Relaxed structures: TiNiSi2

Films of TiNiSi2 with (100) faces were cut to different thicknesses. Each has the bulk's composition, and bare surfaces. Indices refer to the conventional cell of the ordered crystal (Pmmn). The in-plane lattice was held at the bulk's, and all atoms relaxed.

TiNiSi2 (Pmmn), relaxed in LDA (CP2K):
{"group": "Pmmn", "origin": 2, "cell": {"a": 3.787, "b": 5.555, "c": 4.815}, "sites": [["Ni", "2a", 0.25, 0.25, 0.3149], ["Si", "4e", 0.25, 0.5261, 0.6719], ["Ti", "2b", 0.25, 0.75, 0.1387]]}

The (100) surface of TiNiSi2 (Pmmn), 3.8 Å film, relaxed in PBEsol (Quantum ESPRESSO):
8
Lattice="5.5886 0 0 0 4.8439 0 0 0 14.9213" pbc="T T F"
Si 1.169 4.592 6.295
Si 4.42 4.592 6.295
Ni 2.794 3.069 6.575
Ti 0 2.068 6.953
Ti 2.794 0.846 7.969
Ni 0 4.689 8.346
Si 1.626 3.166 8.627
Si 3.963 3.166 8.627

The (100) surface of TiNiSi2 (Pmmn), 3.8 Å film, relaxed in LDA (CP2K):
8
Lattice="5.5555 0 0 0 4.8153 0 0 0 14.9213" pbc="T T F"
Si 1.161 4.546 6.303
Si 4.395 4.546 6.303
Ni 2.778 3.052 6.588
Ti 0 2.031 6.981
Ti 2.778 0.865 7.94
Ni 0 4.659 8.333
Si 1.617 3.166 8.619
Si 3.938 3.166 8.619

The (100) surface of TiNiSi2 (Pmmn), 5.8 Å film, relaxed in PBEsol (Quantum ESPRESSO):
12
Lattice="5.5886 0 0 0 4.8439 0 0 0 16.8426" pbc="T T F"
Si 1.206 4.637 6.327
Si 4.383 4.637 6.327
Ni 2.794 3.027 6.52
Ti 0 2.075 6.833
Ti 2.794 0.837 8.421
Si 1.611 3.176 8.421
Si 3.978 3.176 8.421
Ni 0 4.75 8.421
Ti 0 2.075 10.01
Ni 2.794 3.027 10.322
Si 1.206 4.637 10.516
Si 4.383 4.637 10.516

The (100) surface of TiNiSi2 (Pmmn), 5.8 Å film, relaxed in LDA (CP2K):
12
Lattice="5.5555 0 0 0 4.8153 0 0 0 16.8426" pbc="T T F"
Si 1.196 4.608 6.341
Si 4.359 4.608 6.341
Ni 2.778 3.029 6.554
Ti 0 2.048 6.859
Ti 2.778 0.839 8.421
Si 1.597 3.157 8.421
Si 3.958 3.157 8.421
Ni 0 4.712 8.421
Ti 0 2.048 9.983
Ni 2.778 3.029 10.289
Si 1.196 4.608 10.501
Si 4.359 4.608 10.501

The (100) surface of TiNiSi2 (Pmmn), 7.7 Å film, relaxed in PBEsol (Quantum ESPRESSO):
16
Lattice="5.5886 0 0 0 4.8439 0 0 0 18.7638" pbc="T T F"
Si 1.223 4.586 6.322
Si 4.366 4.586 6.322
Ni 2.794 2.969 6.511
Ti 0 2.012 6.833
Si 1.602 3.102 8.405
Si 3.986 3.102 8.405
Ni 0 4.729 8.404
Ti 2.794 0.782 8.536
Ti 0 2.132 10.228
Ni 2.794 3.029 10.359
Si 1.192 4.656 10.359
Si 4.397 4.656 10.359
Ti 2.794 0.902 11.931
Ni 0 4.789 12.253
Si 1.571 3.171 12.442
Si 4.017 3.171 12.442

The (100) surface of TiNiSi2 (Pmmn), 7.7 Å film, relaxed in LDA (CP2K):
16
Lattice="5.5555 0 0 0 4.8153 0 0 0 18.7638" pbc="T T F"
Si 1.213 4.554 6.352
Si 4.342 4.554 6.352
Ni 2.778 2.972 6.557
Ti 0 1.981 6.874
Si 1.591 3.075 8.42
Si 3.965 3.075 8.42
Ni 0 4.68 8.42
Ti 2.778 0.781 8.545
Ti 0 2.116 10.219
Ni 2.778 3.032 10.344
Si 1.187 4.637 10.344
Si 4.369 4.637 10.344
Ti 2.778 0.916 11.89
Ni 0 4.739 12.207
Si 1.565 3.157 12.412
Si 3.991 3.157 12.412

The (100) surface of TiNiSi2 (Pmmn), 9.6 Å film, relaxed in PBEsol (Quantum ESPRESSO):
20
Lattice="5.5886 0 0 0 4.8439 0 0 0 20.6851" pbc="T T F"
Si 1.209 4.627 6.324
Si 4.38 4.627 6.324
Ni 2.794 3.037 6.526
Ti 0 2.057 6.81
Ti 2.794 0.807 8.447
Si 1.586 3.117 8.416
Si 4.003 3.117 8.416
Ni 0 4.762 8.423
Ti 0 2.186 10.343
Ni 2.794 2.943 10.343
Si 1.248 4.724 10.343
Si 4.34 4.724 10.343
Ti 2.794 0.807 12.238
Si 1.586 3.117 12.269
Si 4.003 3.117 12.269
Ni 0 4.762 12.262
Ti 0 2.057 13.876
Ni 2.794 3.037 14.159
Si 1.209 4.627 14.361
Si 4.38 4.627 14.361

The (100) surface of TiNiSi2 (Pmmn), 9.6 Å film, relaxed in LDA (CP2K):
20
Lattice="5.5555 0 0 0 4.8153 0 0 0 20.6851" pbc="T T F"
Si 1.202 4.598 6.368
Si 4.353 4.598 6.368
Ni 2.778 3.038 6.585
Ti 0 2.026 6.862
Si 1.573 3.092 8.443
Si 3.983 3.092 8.443
Ti 2.778 0.809 8.474
Ni 0 4.715 8.451
Ti 0 2.169 10.343
Ni 2.778 2.96 10.343
Si 1.24 4.708 10.343
Si 4.315 4.708 10.343
Ti 2.778 0.809 12.211
Si 1.573 3.092 12.242
Si 3.983 3.092 12.242
Ni 0 4.715 12.235
Ti 0 2.026 13.823
Ni 2.778 3.038 14.1
Si 1.202 4.598 14.317
Si 4.353 4.598 14.317
